Relaxed structures: In2Sb2SeTe5

The amount of Bi in In2Sb2SeTe5 was varied, by putting it in place of one Te atom (site 4 of 5) in cells of 20 and 10 atoms. In each cell the atoms and the lattice relaxed.

In2Sb2SeTe5 (Cm), relaxed in PBE+D3(BJ) (VASP):
{"group": "Cm", "cell": {"a": 19.593, "b": 4.225, "c": 7.283, "beta": 97.49}, "sites": [["In", "2a", 0.0968, 0.5, 0.2033], ["In", "2a", 0.3965, 0, 0.811], ["Sb", "2a", 0.103, 0, 0.6958], ["Sb", "2a", 0.3984, 0.5, 0.2942], ["Se", "2a", 0.3222, 0, 0.1087], ["Te", "2a", 0.1836, 0, 0.3862], ["Te", "2a", 0.1872, 0.5, 0.9022], ["Te", "2a", 0.3159, 0.5, 0.6088], ["Te", "2a", 0.4979, 0, 0.4968], ["Te", "2a", 0.4985, 0.5, 0.9931]]}

In2Sb2SeTe5 (Cm), relaxed in r2SCAN+D3(BJ) (VASP):
{"group": "Cm", "cell": {"a": 20.294, "b": 4.219, "c": 7.28, "beta": 97.0}, "sites": [["In", "2a", 0.1009, 0.5, 0.1856], ["In", "2a", 0.4049, 0, 0.7961], ["Sb", "2a", 0.099, 0, 0.7044], ["Sb", "2a", 0.4005, 0.5, 0.307], ["Se", "2a", 0.171, 0.5, 0.8884], ["Te", "2a", 0.0013, 0.5, 0.5077], ["Te", "2a", 0.0022, 0, 0.0083], ["Te", "2a", 0.177, 0, 0.3858], ["Te", "2a", 0.3208, 0, 0.1007], ["Te", "2a", 0.3225, 0.5, 0.6159]]}

In2Sb2SeTe5 (Cm), relaxed in PBE+D3 (CP2K):
{"group": "Cm", "cell": {"a": 19.759, "b": 4.281, "c": 7.404, "beta": 97.39}, "sites": [["In", "2a", 0.0968, 0.5, 0.2031], ["In", "2a", 0.396, 0, 0.8112], ["Sb", "2a", 0.1025, 0, 0.6961], ["Sb", "2a", 0.3991, 0.5, 0.2949], ["Se", "2a", 0.3241, 0, 0.1089], ["Te", "2a", 0.1821, 0, 0.386], ["Te", "2a", 0.1857, 0.5, 0.9013], ["Te", "2a", 0.3172, 0.5, 0.61], ["Te", "2a", 0.4982, 0, 0.4954], ["Te", "2a", 0.4983, 0.5, 0.993]]}

Bi substituting for Te (site 4 of 5) in In2Sb2SeTe5 (Cm), 10% Bi, relaxed in PBE+D3(BJ) (VASP):
20
Lattice="-0.9273 4.2584 7.3396 0.9302 4.2683 -7.345 -9.5611 -2.1353 0.2185" pbc="T T T"
Te 0.911 4.263 -7.313
Sb -1.322 4.265 -5.1
Bi -5.343 2.137 -4.289
Te -9.057 0.011 -3.387
Te -9.07 4.253 -3.402
Te -3.223 4.212 -2.829
Sb -7.269 2.127 -1.942
In -1.684 2.101 -1.489
In -1.698 6.418 -1.492
Se -5.997 4.242 -0.655
Se -6.012 0.018 -0.623
Te -9.563 2.146 0.342
Te -3.68 2.145 0.781
Te -3.729 6.386 0.791
In -7.768 0.029 1.523
In -7.723 4.225 1.524
Sb -2.234 4.267 2.282
Te -6.359 2.107 3.067
Te -4.222 4.308 4.524
Sb -8.241 2.129 5.353

Bi substituting for Te (site 4 of 5) in In2Sb2SeTe5 (Cm), 10% Bi, relaxed in r2SCAN+D3(BJ) (VASP):
20
Lattice="-0.9232 4.269 7.3211 0.9353 4.2756 -7.3234 -9.8209 -2.15 0.1852" pbc="T T T"
Te 0.909 4.268 -7.281
Sb -1.337 4.275 -5.075
Bi -5.622 2.125 -4.358
Te 0.446 6.419 -3.55
Te -9.355 -0.003 -3.345
Te -3.211 4.221 -2.806
Sb -7.463 2.116 -1.976
In -1.735 2.073 -1.504
In -1.772 6.443 -1.499
Se -6.268 0.037 -0.67
Se -6.242 4.217 -0.704
Te -9.78 2.167 0.348
Te -3.635 2.158 0.78
Te -3.707 6.413 0.798
In -7.981 0.026 1.453
In -7.895 4.204 1.463
Sb -2.203 4.283 2.298
Te -6.632 2.082 3.034
Te -4.236 4.314 4.489
Sb -8.511 2.116 5.289

Bi substituting for Te (site 4 of 5) in In2Sb2SeTe5 (Cm), 10% Bi, relaxed in PBE+D3 (CP2K):
20
Lattice="-0.9434 4.3263 7.4613 0.9457 4.3307 -7.4636 -9.5778 -2.1671 0.2398" pbc="T T T"
Te 0.93 4.331 -7.426
Sb -1.312 4.329 -5.186
Bi -5.362 2.163 -4.35
Te -9.08 0.011 -3.397
Te -9.095 4.32 -3.416
Te -3.22 4.271 -2.876
Sb -7.276 2.16 -1.968
In -1.707 2.122 -1.518
In -1.71 6.52 -1.511
Se -6.028 0.022 -0.62
Se -6.014 4.305 -0.645
Te -9.572 2.183 0.377
Te -3.678 2.178 0.8
Te -3.735 6.488 0.817
In -7.754 0.039 1.558
In -7.717 4.277 1.56
Sb -2.237 4.334 2.306
Te -6.376 2.141 3.137
Te -4.237 4.376 4.59
Sb -8.265 2.162 5.458

Bi substituting for Te (site 4 of 5) in In2Sb2SeTe5 (Cm), 20% Bi, relaxed in PBE+D3(BJ) (VASP):
10
Lattice="0 4.2334 0 -0.9472 0 7.4983 9.5021 -2.1167 -0.2565" pbc="T T T"
Te 9.459 2.117 -0.134
Te 5.812 0 0.548
In 1.759 2.117 1.288
Sb 7.267 2.117 2.037
Bi 3.339 0 2.956
Te -0.431 2.117 3.811
Te 5.227 2.117 4.327
Sb 1.336 0 5.277
In 6.915 0 5.712
Se 2.565 2.117 6.64

Bi substituting for Te (site 4 of 5) in In2Sb2SeTe5 (Cm), 20% Bi, relaxed in r2SCAN+D3(BJ) (VASP):
10
Lattice="0 4.2414 0 -0.9985 0 7.4837 9.6654 -2.1207 -0.3004" pbc="T T T"
Te 9.628 2.121 -0.155
Te 6.005 0 0.489
In 1.804 2.121 1.264
Sb 7.424 2.121 1.977
Bi 3.318 0 2.97
Te -0.496 2.121 3.856
Te 5.349 2.121 4.259
Sb 1.313 0 5.252
In 6.98 0 5.639
Se 2.509 2.121 6.623

Bi substituting for Te (site 4 of 5) in In2Sb2SeTe5 (Cm), 20% Bi, relaxed in PBE+D3 (CP2K):
10
Lattice="0 4.3078 0 -0.9772 0 7.6325 9.4906 -2.1539 -0.3006" pbc="T T T"
Te 9.458 2.154 -0.158
Te 5.783 0 0.542
In 1.793 2.154 1.277
Sb 7.245 2.154 2.021
Bi 3.31 0 3.012
Te -0.459 2.154 3.906
Te 5.193 2.154 4.348
Sb 1.312 0 5.356
In 6.88 0 5.794
Se 2.541 2.154 6.743
